Crystal record: Na2SrBiF (P4/mmm)

The starting structure is a calculated one from the Alexandria database (agm001611832).

Method
The geometry is from HSE06 (VASP, 520 eV cutoff) under symmetry constraints. Single-point runs followed with G0W0@PBEsol (VASP). Values from r2SCAN (VASP) and the machine-learned potential PET-MAD-S 1.6 follow a separate relaxation.

Computing times, on virtual CPUs of a shared Intel Xeon server
Method | k-points | One run
HSE06 (VASP) | 4×4×4 | not given
r2SCAN (VASP) | 5×5×5 | not given
MS2 (GPAW) | 5×5×5 | 81 s on 2 CPUs
r2SCANh (VASP) | 3×3×3 | not given
G0W0@PBEsol (VASP) | 3×3×3 | not given
evGW0@r2SCAN (VASP) | 3×3×2 | not given
PET-MAD-S 1.6 | n/a | under 1 s on 1 CPU
One run is the wall time to compute the 5-atom cell from scratch, at fixed geometry with those k-points, plus any analysis of its bands, orbitals and charges, which differs between methods. Semilocal runs correct the energies, forces and stresses of HSE06 (VASP) for a coarse k-mesh, and a single run's time leaves them out.

The G0W0@PBEsol k-mesh misses a band edge, which was reached by a step of 0.34 eV along the r2SCAN bands. Spin-orbit coupling is left out of the properties listed below, though the crystal holds Bi. The HSE06 k-mesh is coarse, which can put its gap about 0.05 eV off.

Properties
Property | Method and value
Band gap (eV) | HSE06 gives 0.82, G0W0@PBEsol gives 1.03, r2SCAN gives 0.88
Formation energy (eV/atom) | HSE06 gives −1.610, r2SCAN gives −1.714, PET-MAD-S 1.6 gives −1.766
Volume per atom (Å³) | HSE06 gives 24.37, r2SCAN gives 24.11, PET-MAD-S 1.6 gives 23.97
Bulk modulus (GPa) | PET-MAD-S 1.6 gives 38
Harmonic-mean electron mass (m_e) | r2SCAN gives 0.124
Shear modulus (GPa) | PET-MAD-S 1.6 gives 28

In HSE06 the gap is indirect; the valence edge is mainly Bi p; the conduction edge is mainly Bi s and Na s. The self-consistent evGW0@r2SCAN in the program VASP gives a band gap of 1.42 eV. AK13 in the program VASP disagrees on the band gap, giving 1.71 eV. All-electron PBEsol in the program FLEUR disagrees on the band gap, giving 0.20 eV.

Stability
At 0 K, PBEsol in the program VASP finds no imaginary vibration at the zone centre.

Structure
The crystal is tetragonal (P4/mmm). Its primitive cell in fractional coordinates:
a, b, c = 4.872, 4.872, 5.133 Å; α, β, γ = 90°, 90°, 90°
F 0 0 0.5
Na 0 0.5 0.5
Na 0.5 0 0.5
Sr 0 0 0
Bi 0.5 0.5 0